Computed properties of LaY6LuSi8 (Cm)

LaY6LuSi8 was built from LaSi (Cmcm) by replacing 75% of the La by Y in an ordered pattern, then rearranging the La and Y atoms into a pattern of space group Cm, then replacing 50% of the La by Lu in an ordered pattern.

How was it computed?
Our DFT code relaxed the cell in r2SCAN, with our DFT code's soft PAW datasets, plane waves to 500 eV, Gaussian smearing of 0.1 eV. A copy was also relaxed with the hybrid HSE06 (our DFT code) and PBEsol (our DFT code).

Computing times, on virtual CPUs of a shared AMD EPYC server
Method | k-points | One run
r2SCAN (our DFT code) | 5×5×5 | 3.1 min on 1 CPU
PBEsol (our DFT code) | 5×5×5 | 2.1 min on 1 CPU
r2SCAN+rVV10 (VASP) | 5×5×5 | not given
mBEEF (VASP) | 5×5×5 | not given
HSE06 (our DFT code) | 5×5×5 | 2.4 min on 8 CPUs
One run is the wall time to compute the 16-atom cell from scratch, at fixed geometry with those k-points, plus any analysis of its bands, orbitals and charges, which differs between methods.

HSE06 tends to make a metal's bands too wide and its moments too large, so a GGA is often nearer to measurement. The density of states is a broadened average over interpolated bands, and can be 20% or more from the value at the Fermi level itself.

Where are the atoms?
The crystal is monoclinic (Cm). Its primitive cell in POSCAR format:
LaY6LuSi8
1.0
2.1576 -6.5115 0
4.3096 -0.0015 6.318
-4.3096 0.0015 6.318
Si Lu Y La
8 1 6 1
Direct
0.1864 0.4812 0.0702
0.1905 0.9748 0.5743
0.8096 0.5187 0.9256
0.8185 0.0136 0.4207
0.8185 0.3247 0.7319
0.8096 0.8198 0.2268
0.1864 0.6753 0.2643
0.1905 0.1712 0.7707
0.9087 0.395 0.3504
0.9021 0.8981 0.8474
0.0991 0.5978 0.6471
0.0991 0.0983 0.1477
0.4474 0.7596 0.9859
0.5557 0.2344 0.0122
0.5557 0.7333 0.5111
0.4538 0.2603 0.4852

What is known of its stability?
At 0 K, PBEsol finds no imaginary vibration at the zone centre.

What does the calculation predict?
Property | r2SCAN | HSE06 | PBEsol
Formation energy (eV/atom) | −0.860 | −0.879 | −0.870
Volume per atom (Å³) | 22.16 | 22.03 | 21.43
Bulk modulus (GPa) | 87 | n/a | 90
Density of states within 0.4 eV of E_F (states/eV per atom) | 0.57 | 0.49 | 0.61
Shear modulus (GPa) | 62 | n/a | 62

It has no band gap in r2SCAN. It has none in HSE06 either.